Relaxed structures: Pb3ICl5

In a sheet of Pb3ICl5, every Pb atom was replaced by Cd, Sn or Ba. Each began in the structure of Pb3ICl5, and the atoms and the in-plane lattice relaxed within its symmetry.

A sheet of Cd3ICl5, relaxed in PBEsol:
9
Lattice="5.8205 -3.3605 0 0 6.7209 0 0 0 16.165" pbc="T T F"
Cl 3.88 -2.232 6.446
Cl 1.948 1.116 6.446
Cl 5.813 1.116 6.446
Cd 0.019 2.229 7.848
Cd 3.88 2.262 7.848
Cd 1.921 5.59 7.848
Cl 0 0 9.252
Cl 1.94 3.36 9.252
I 3.88 0 9.682

A sheet of Sn3ICl5, unstable to distortion according to a learned potential, relaxed in PBEsol:
9
Lattice="6.3549 -3.669 0 0 7.338 0 0 0 16.3678" pbc="T T F"
Cl 4.237 -2.38 6.469
Cl 2.176 1.19 6.469
Cl 6.298 1.19 6.469
Sn 0.02 2.434 7.922
Sn 4.237 2.47 7.922
Sn 2.098 6.103 7.922
Cl 0 0 9.397
Cl 2.118 3.669 9.397
I 4.237 0 9.904

A sheet of Ba3ICl5, relaxed in PBEsol:
9
Lattice="7.165 -4.1367 0 0 8.2734 0 0 0 16.6326" pbc="T T F"
Cl 4.777 -2.694 6.728
Cl 2.444 1.347 6.728
Cl 7.11 1.347 6.728
Ba 0.053 2.727 8.03
Ba 4.777 2.819 8.03
Ba 2.335 6.864 8.03
Cl 0 0 9.337
Cl 2.388 4.137 9.337
I 4.777 0 9.977

A sheet of Ba3ICl5, held on the lattice of Pb3ICl5, relaxed in PBEsol:
9
Lattice="6.4971 -3.7511 0 0 7.5022 0 0 0 16.4299" pbc="T T F"
Cl 4.331 -2.479 6.537
Cl 2.185 1.239 6.537
Cl 6.478 1.239 6.537
Ba 0.019 2.49 8.149
Ba 4.331 2.522 8.149
Ba 2.147 6.241 8.149
Cl 0 0 9.755
Cl 2.166 3.751 9.755
I 4.331 0 10.368
